Computed properties of CdZnHg2Se3Te (Cm)

CdZnHg2Se3Te was built from CdZn3Se3Te (Cm; itself made from ZnSe by substitution) by replacing 66.7% of the Zn by Hg in an ordered pattern.

Method
We optimised the atoms and lattice with plane-wave r2SCAN in our DFT code, keeping the symmetry. For comparison we relaxed it with the hybrid HSE06 (our DFT code) and PBEsol (our DFT code).

Computing times, on virtual CPUs of a shared AMD EPYC server
Method | k-points | One run
r2SCAN (our DFT code) | 7×4×7 | 3.5 min on 1 CPU
PBEsol (our DFT code) | 7×4×7 | 2.3 min on 1 CPU
MS-B86bl (VASP) | 7×4×7 | not given
r2SCANh (our DFT code) | 4×2×4 | 1.7 min on 2 CPUs
HSE06 (our DFT code) | 4×2×4 | 80 s on 2 CPUs
One run is the wall time to compute the 8-atom cell from scratch, at fixed geometry with those k-points, plus any analysis of its bands, orbitals and charges, which differs between methods. Semilocal runs correct the energies, forces and stresses of r2SCANh (our DFT code) and HSE06 (our DFT code) for a coarse k-mesh, and a single run's time leaves them out.

Spin-orbit coupling is left out of the properties listed below, though the crystal holds Hg and Te. The HSE06 k-mesh is coarse, which can put its gap about 0.1 eV off.

Properties
Band gap (eV): r2SCAN gives 0.00, HSE06 gives 0.41, PBEsol gives 0.00
Formation energy (eV/atom): r2SCAN gives −0.448, HSE06 gives −0.497, PBEsol gives −0.336
Volume per atom (Å³): r2SCAN gives 29.06, HSE06 gives 29.16, PBEsol gives 28.36
Bulk modulus (GPa): PBEsol gives 49
Harmonic-mean electron mass (m_e): HSE06 gives 0.052
Harmonic-mean hole mass (m_e): HSE06 gives 0.14

It has no band gap in r2SCAN.

Stability
At 0 K, r2SCAN finds no imaginary vibration at the zone centre. Its r2SCAN energy of mixing from CdZn3Se3Te and CdHg3Se3Te in the Cm structure is +10 meV/atom.

Structure
The crystal is monoclinic (Cm). Its primitive cell in extended XYZ format, in Å:
8
Lattice="0 4.3264 0 -7.4965 0 -0.0112 -3.7477 -2.1632 7.1636" pbc="T T T"
Hg -4.939 0 3.565
Hg -9.993 0 7.075
Zn -8.711 2.163 3.7
Se -6.343 2.163 4.427
Se -5.017 0 0.89
Se -2.351 0 4.413
Cd -6.341 2.163 7.065
Te -1.282 2.163 1.06